Relaxed structures: YPtBi

In YPtBi, one Bi atom in 8 was replaced by Si, Ag or Sb. All runs used one cell of 24 atoms, in which the atoms and the lattice relaxed.

Si substituting for Bi in YPtBi (F-43m), 1 in 8, relaxed in r2SCAN (VASP):
{"group": "F-43m", "cell": {"a": 13.334}, "sites": [["Bi", "4b", 0, 0, 0.5], ["Bi", "24g", 0.0013, 0.25, 0.75], ["Pt", "16e", 0.1168, 0.1168, 0.8832], ["Pt", "16e", 0.1254, 0.1254, 0.3746], ["Si", "4a", 0, 0, 0], ["Y", "4c", 0.25, 0.25, 0.25], ["Y", "4d", 0.25, 0.25, 0.75], ["Y", "24f", 0, 0, 0.2458]]}

Si substituting for Bi in YPtBi (F-43m), 1 in 8, relaxed in PBE (Quantum ESPRESSO):
{"group": "F-43m", "cell": {"a": 13.404}, "sites": [["Bi", "4b", 0, 0, 0.5], ["Bi", "24g", 0.0014, 0.25, 0.75], ["Pt", "16e", 0.1166, 0.1166, 0.8834], ["Pt", "16e", 0.1254, 0.1254, 0.3746], ["Si", "4a", 0, 0, 0], ["Y", "4c", 0.25, 0.25, 0.25], ["Y", "4d", 0.25, 0.25, 0.75], ["Y", "24f", 0, 0, 0.2457]]}

Ag substituting for Bi in YPtBi (F-43m), 1 in 8, relaxed in r2SCAN (VASP):
{"group": "F-43m", "cell": {"a": 13.395}, "sites": [["Ag", "4a", 0, 0, 0], ["Bi", "4b", 0, 0, 0.5], ["Bi", "24g", 0.0018, 0.25, 0.75], ["Pt", "16e", 0.125, 0.125, 0.625], ["Pt", "16e", 0.1273, 0.1273, 0.1273], ["Y", "4c", 0.25, 0.25, 0.25], ["Y", "4d", 0.25, 0.25, 0.75], ["Y", "24f", 0, 0, 0.2475]]}

Ag substituting for Bi in YPtBi (F-43m), 1 in 8, relaxed in PBE (Quantum ESPRESSO):
{"group": "F-43m", "cell": {"a": 13.468}, "sites": [["Ag", "4a", 0, 0, 0], ["Bi", "4b", 0, 0, 0.5], ["Bi", "24g", 0.0019, 0.25, 0.25], ["Pt", "16e", 0.125, 0.125, 0.375], ["Pt", "16e", 0.1273, 0.1273, 0.8727], ["Y", "4c", 0.25, 0.25, 0.25], ["Y", "4d", 0.25, 0.25, 0.75], ["Y", "24f", 0, 0, 0.2473]]}

Sb substituting for Bi in YPtBi (F-43m), 1 in 8, relaxed in r2SCAN (VASP):
{"group": "F-43m", "cell": {"a": 13.381}, "sites": [["Bi", "4b", 0, 0, 0.5], ["Bi", "24g", 0.0002, 0.25, 0.75], ["Pt", "16e", 0.1224, 0.1224, 0.8776], ["Pt", "16e", 0.125, 0.125, 0.375], ["Sb", "4a", 0, 0, 0], ["Y", "4c", 0.25, 0.25, 0.25], ["Y", "4d", 0.25, 0.25, 0.75], ["Y", "24f", 0, 0, 0.2493]]}

Sb substituting for Bi in YPtBi (F-43m), 1 in 8, relaxed in PBE (Quantum ESPRESSO):
{"group": "F-43m", "cell": {"a": 13.452}, "sites": [["Bi", "4b", 0, 0, 0.5], ["Bi", "24g", 0.0002, 0.25, 0.75], ["Pt", "16e", 0.1226, 0.1226, 0.8774], ["Pt", "16e", 0.125, 0.125, 0.375], ["Sb", "4a", 0, 0, 0], ["Y", "4c", 0.25, 0.25, 0.25], ["Y", "4d", 0.25, 0.25, 0.75], ["Y", "24f", 0, 0, 0.2492]]}
